Computed properties of Zr2VMn (R-3m)

This crystal was built from Nb2VMo (Fm-3m) by replacing Nb by Zr, then replacing Mo by W, then replacing W by Mn.

How was it computed?
We optimised the atoms and lattice with plane-wave PBEsol in our DFT code, keeping the symmetry. For comparison we relaxed it with the hybrid HSE06 (our DFT code) and the machine-learned potential SevenNet-l3i5.

Computing times, on virtual CPUs of a shared AMD EPYC server
Method | k-points | One run
PBEsol (our DFT code) | 9×9×9 | 91 s on 1 CPU
v2-sregTM (VASP) | 9×9×9 | not given
r2SCAN (our DFT code) | 9×9×9 | 1.8 min on 1 CPU
HSEsol (our DFT code) | 7×7×7 | 68 s on 12 CPUs
HSE06 (our DFT code) | 7×7×7 | 46 s on 16 CPUs
SevenNet-l3i5 | n/a | under 1 s on 1 CPU
PBEsol+DMFT (w2dynamics) | 14×14×14 | not given
One run is the wall time to compute the 8-atom cell from scratch, at fixed geometry with those k-points, plus any analysis of its bands, orbitals and charges, which differs between methods. DMFT's k-points and times are for primitive cells, which can have fewer atoms, and one run covers its bands and all the iterations of its loop.

The relaxed crystal lies within 0.1 Å of the higher symmetry Fm-3m. In a test of crystals so near a higher symmetry, about one in twenty had stopped over 1 meV per atom short of its minimum. The formation energy's elemental references include antiferromagnetic fcc Mn. HSE06 tends to make a metal's bands too wide and its moments too large, so a GGA is often nearer to measurement. The density of states is a broadened average over interpolated bands, and can be 20% or more from the value at the Fermi level itself. Bulk Zr2VMn was computed with one antiparallel order, which can lower its symmetry. At its relaxed geometry under PBEsol, the parallel order ends about 45 meV per magnetic atom higher, and no other order was tried. A review of the runs doubts the spin moment per atom, volume per atom and density of states from HSEsol (our DFT code), as the run may have ended in a false, metastable or unconverged electronic or spin state.

Where are the atoms?
data_Zr2VMn
_symmetry_space_group_name_H-M 'R-3m'
_symmetry_Int_Tables_number 166
_cell_length_a 4.536
_cell_length_b 4.536
_cell_length_c 11.232
_cell_angle_alpha 90
_cell_angle_beta 90
_cell_angle_gamma 120
loop_
_atom_site_label
_atom_site_fract_x
_atom_site_fract_y
_atom_site_fract_z
V1 0 0 0
Zr1 0 0 0.2501
Mn1 0 0 0.5

What does the calculation predict?
Property | PBEsol | HSE06 | SevenNet-l3i5
Formation energy (eV/atom) | 0.088 | n/a | 0.111
Spin moment per atom (μB) | 0.00 | 0.97 | n/a
Volume per atom (Å³) | 16.68 | n/a | 17.95
Bulk modulus (GPa) | 133 | n/a | 120
Density of states within 0.4 eV of E_F (states/eV per atom) | 1.27 | 0.62 | n/a
Shear modulus (GPa) | 42 | n/a | 17

It has no band gap in PBEsol, and the states at the Fermi level are mainly Mn d and V d. It has none in HSEsol or HSE06 either. Dynamical mean-field theory (PBEsol+DMFT in w2dynamics; U = 6 eV and J = 0.76 eV on Mn d; U = 4.9 eV and J = 0.64 eV on V d) describes the paramagnet at 600 K. Such results depend on U and J. The paramagnet is a bad metal, in which d electrons of V scatter too strongly to form quasiparticles, so it has no mass enhancement. It has unscreened d moments of up to 2.0 μB.

What is known of its stability?
At 0 K, PBEsol finds no imaginary vibration at the zone centre. In PBEsol it is unstable against its elements.